Trigonal AuSnSb from first principles

The starting structure is a calculated one from the Alexandria database (agm001023240).

The geometry is from r2SCAN (VASP, 450 eV cutoff) under symmetry constraints. Single-point runs followed with the hybrid HSE06 (VASP). Values from PBEsol (VASP) and the machine-learned potential MACE-MPA-0 follow a separate relaxation.

Computing times, on virtual CPUs of a shared AMD EPYC server
Method | k-points | One run
r2SCAN (VASP) | 6×6×6 | 3.2 min on 4 CPUs
PBEsol (VASP) | 6×6×6 | 2.2 min on 2 CPUs
SCAN (VASP) | 6×6×6 | 5.3 min on 2 CPUs
HSE06 (VASP) | 6×6×6 | 57 min on 16 CPUs
MACE-MPA-0 | n/a | under 1 s on 1 CPU
One run is the wall time to compute the 9-atom cell from scratch, at fixed geometry with those k-points, plus any analysis of its bands, orbitals and charges, which differs between methods. HSE06 (VASP) takes its exact exchange from every second k-point along each axis.

HSE06 tends to make a metal's bands too wide and its moments too large, so a GGA is often nearer to measurement. The density of states is a broadened average over interpolated bands, and can be 20% or more from the value at the Fermi level itself.

The crystal is trigonal (R3). Its primitive cell in POSCAR format:
AuSnSb
1.0
3.4351 1.9833 5.6052
-3.4351 1.9833 5.6052
0 -3.9665 5.6052
Sn Sb Au
3 3 3
Direct
0.2752 0.9509 0.5185
0.9509 0.5185 0.2752
0.5185 0.2752 0.9509
0.4327 0.6931 0.0544
0.6931 0.0544 0.4327
0.0544 0.4327 0.6931
0.9988 0.9988 0.9988
0.8293 0.8293 0.8293
0.4928 0.4928 0.4928

Property | r2SCAN | HSE06 | PBEsol | MACE-MPA-0
Formation energy (eV/atom) | 0.001 | n/a | −0.069 | −0.061
Volume per atom (Å³) | 25.46 | n/a | 24.79 | 26.24
Bulk modulus (GPa) | n/a | n/a | n/a | 50
Density of states within 0.4 eV of E_F (states/eV per atom) | 0.42 | 0.36 | 0.44 | n/a

It has no band gap in r2SCAN. It has none in HSE06 either.

At 0 K, MACE-MPA-0 finds no imaginary vibration in a supercell of 72 atoms.